Computed properties of KTlCu2Br2Cl2 (C2)

KTlCu2Br2Cl2 was built from KTlCu2Cl4 (I222) by replacing 50% of the Cl by Br in an ordered pattern.

Our DFT code relaxed the cell in r2SCAN, with our DFT code's soft PAW datasets, plane waves to 500 eV, Gaussian smearing of 0.02 eV. A copy was also relaxed with the hybrid HSE06 (our DFT code).

Computing times, on virtual CPUs of a shared AMD EPYC server
Method | k-points | One run
r2SCAN (our DFT code) | 5×5×5 | 1.7 min on 1 CPU
r2SCAN (GPAW) | 5×5×5 | not given
SCAN (VASP) | 5×5×5 | not given
DD-RSH-CAM (VASP) | 3×3×3 | not given
HSE06 (our DFT code) | 3×3×3 | 2.3 min on 1 CPU
One run is the wall time to compute the 8-atom cell from scratch, at fixed geometry with those k-points, plus any analysis of its bands, orbitals and charges, which differs between methods. One run of DD-RSH-CAM (VASP) leaves out the run for its permittivity. Semilocal runs correct the energies, forces and stresses of HSE06 (our DFT code) for a coarse k-mesh, and a single run's time leaves them out.

Spin-orbit coupling is left out of the properties listed below, though the crystal holds Tl. The formation energy's elemental references include the Br2 molecule. The HSE06 k-mesh is coarse, which can put its gap about 0.05 eV off.

Method | Band gap (eV) | Formation energy (eV/atom) | Volume per atom (Å³)
r2SCAN | 2.73 | −1.061 | 28.98
HSE06 | 3.92 | −1.050 | 31.59

In r2SCAN the gap is indirect; the valence edge is mainly Cu d. LDA in the program GPAW disagrees on the volume per atom, giving 25.22 Å³. The hybrid DD-RSH-CAM in the program VASP disagrees on the band gap, giving 5.51 eV. r2SCAN+D4 in our DFT code has no result, as its dispersion term jumps near this geometry. The machine-learned potential MACE-MPA-0 has no result, as it relaxes the crystal to another structure.

At 0 K, r2SCAN finds no imaginary vibration at the zone centre, though PBEsol in our DFT code finds almost no stiffness against one strain. Its r2SCAN energy of mixing from KTlCu2Cl4 and KTlCu2Br4 in the I222 structure is +4 meV/atom.

data_KTlCu2Br2Cl2
_symmetry_space_group_name_H-M 'C2'
_symmetry_Int_Tables_number 5
_cell_length_a 10.824
_cell_length_b 7.908
_cell_length_c 7.657
_cell_angle_alpha 90
_cell_angle_beta 134.96
_cell_angle_gamma 90
loop_
_atom_site_label
_atom_site_fract_x
_atom_site_fract_y
_atom_site_fract_z
Cl1 0.3079 0.2946 0.1106
Br1 0.2 0.2192 0.4911
K1 0 0.9885 0
Cu1 0 0.1621 0.5
Cu2 0 0.8291 0.5
Tl1 0 0.4927 0